Relaxed structures: Hf2TiNbN4

One point defect at a time was put into Hf2TiNbN4: Nb-on-Ti antisite; Ti-on-Nb antisite; O interstitial. The perfect cell has 32 atoms. Its lattice was held, and the atoms relaxed.

A neutral Nb-on-Ti antisite in Hf2TiNbN4 (Pmmm), 32-atom cell, relaxed in PBEsol (VASP):
{"group": "Fmmm", "cell": {"a": 8.804, "b": 12.418, "c": 12.49}, "sites": [["Hf", "32p", 0.2494, 0.125, 0.3754], ["N", "8d", 0.25, 0, 0.25], ["N", "8e", 0.25, 0.25, 0], ["N", "8f", 0.25, 0.25, 0.25], ["N", "8g", 0.2443, 0, 0.5], ["N", "16m", 0, 0.125, 0.3802], ["N", "16m", 0, 0.1281, 0.122], ["Nb", "4a", 0, 0, 0], ["Nb", "8c", 0, 0.25, 0.25], ["Nb", "8i", 0, 0, 0.2515], ["Ti", "4b", 0, 0, 0.5], ["Ti", "8h", 0, 0.2475, 0.5]]}

A neutral Ti-on-Nb antisite in Hf2TiNbN4 (Pmmm), 32-atom cell, relaxed in PBEsol (VASP):
{"group": "Fmmm", "cell": {"a": 8.804, "b": 12.418, "c": 12.49}, "sites": [["Hf", "32p", 0.2497, 0.1248, 0.125], ["N", "8d", 0.25, 0, 0.25], ["N", "8e", 0.25, 0.25, 0], ["N", "8f", 0.25, 0.25, 0.25], ["N", "8g", 0.2433, 0, 0.5], ["N", "16m", 0, 0.1228, 0.3724], ["N", "16m", 0, 0.1249, 0.1309], ["Nb", "4a", 0, 0, 0], ["Nb", "8h", 0, 0.2489, 0.5], ["Ti", "4b", 0, 0, 0.5], ["Ti", "8c", 0, 0.25, 0.25], ["Ti", "8i", 0, 0, 0.2523]]}

A neutral O interstitial in Hf2TiNbN4 (Pmmm), 32-atom cell, relaxed in PBEsol (VASP):
33
Lattice="-6.2089 4.4019 0 6.2089 4.4019 0 0 -4.4019 -6.2448" pbc="T T T"
Ti -1.495 -2.204 -6.181
Ti -1.609 2.198 -6.181
N 1.552 -0.21 -6.122
Ti 1.552 2.264 -6.059
N 0.033 2.19 -4.808
N 3.072 2.19 -4.808
N 0.014 -2.218 -4.711
Hf -3.088 -0.009 -4.699
Hf -0.001 -0.031 -4.671
Hf 3.106 -0.031 -4.671
N -3.119 2.184 -4.711
Hf -0.016 4.393 -4.699
Nb -4.657 2.198 -3.302
Nb -1.453 2.197 -3.182
Nb 4.557 2.197 -3.182
N 1.552 4.26 -3.227
N 1.552 -0.079 -3.092
N -1.584 0.005 -3.103
Nb 1.552 2.107 -3.137
N -1.521 4.406 -3.103
Hf -0.029 0.001 -1.562
Hf -3.075 4.403 -1.562
N 0.06 2.237 -1.506
N 3.045 2.237 -1.506
N -2.641 2.322 -1.522
Hf 0.023 4.451 -1.544
Hf 3.082 4.451 -1.544
O 1.552 5.797 -1.495
N -0.464 6.724 -1.522
Ti 1.552 2.124 -0.033
N -4.657 4.335 -0.026
N -1.526 4.422 -0.003
N 4.63 4.422 -0.003
